Relaxed structures: TiPBr

In TiPBr, one Ti atom in 8 was replaced by Sc, Nb or Sn. All runs used one cell of 24 atoms, in which the atoms and the lattice relaxed.

Sc substituting for Ti in TiPBr (Pmmn), 1 in 8, relaxed in PBE+D3(BJ) (GPAW):
{"group": "Fmm2", "cell": {"a": 9.75, "b": 14.121, "c": 15.224}, "sites": [["Br", "8b", 0.25, 0.25, 0.4438], ["Br", "8c", 0, 0.1231, 0.8037], ["Br", "8c", 0, 0.1333, 0.3119], ["Br", "8d", 0.2488, 0, 0.9441], ["P", "8b", 0.25, 0.25, 0.182], ["P", "8c", 0, 0.126, 0.565], ["P", "8c", 0, 0.1278, 0.0673], ["P", "8d", 0.2441, 0, 0.6798], ["Sc", "4a", 0, 0, 0.1937], ["Ti", "4a", 0, 0, 0.6772], ["Ti", "8c", 0, 0.2487, 0.6789], ["Ti", "16e", 0.2491, 0.1255, 0.0691]]}

Nb substituting for Ti in TiPBr (Pmmn), 1 in 8, relaxed in PBE+D3(BJ) (GPAW):
{"group": "Fmm2", "cell": {"a": 9.674, "b": 14.007, "c": 15.084}, "sites": [["Br", "8b", 0.25, 0.25, 0.4445], ["Br", "8c", 0, 0.1255, 0.807], ["Br", "8c", 0, 0.126, 0.307], ["Br", "8d", 0.2489, 0, 0.4435], ["Nb", "4a", 0, 0, 0.1719], ["P", "8b", 0.25, 0.25, 0.1851], ["P", "8c", 0, 0.125, 0.5655], ["P", "8c", 0, 0.128, 0.0615], ["P", "8d", 0.249, 0, 0.6872], ["Ti", "4a", 0, 0, 0.68], ["Ti", "8c", 0, 0.2498, 0.6794], ["Ti", "16e", 0.2491, 0.1246, 0.5716]]}

Sn substituting for Ti in TiPBr (Pmmn), 1 in 8, relaxed in PBE+D3(BJ) (GPAW) (doubtful):
{"group": "Fmm2", "cell": {"a": 9.787, "b": 14.24, "c": 15.411}, "sites": [["Br", "8b", 0.25, 0.25, 0.4426], ["Br", "8c", 0, 0.1229, 0.8026], ["Br", "8c", 0, 0.1416, 0.3157], ["Br", "8d", 0.2473, 0, 0.4448], ["P", "8b", 0.25, 0.25, 0.1791], ["P", "8c", 0, 0.123, 0.5674], ["P", "8c", 0, 0.1253, 0.0714], ["P", "8d", 0.2446, 0, 0.6752], ["Sn", "4a", 0, 0, 0.1995], ["Ti", "4a", 0, 0, 0.6808], ["Ti", "8c", 0, 0.247, 0.6771], ["Ti", "16e", 0.2485, 0.1284, 0.5669]]}
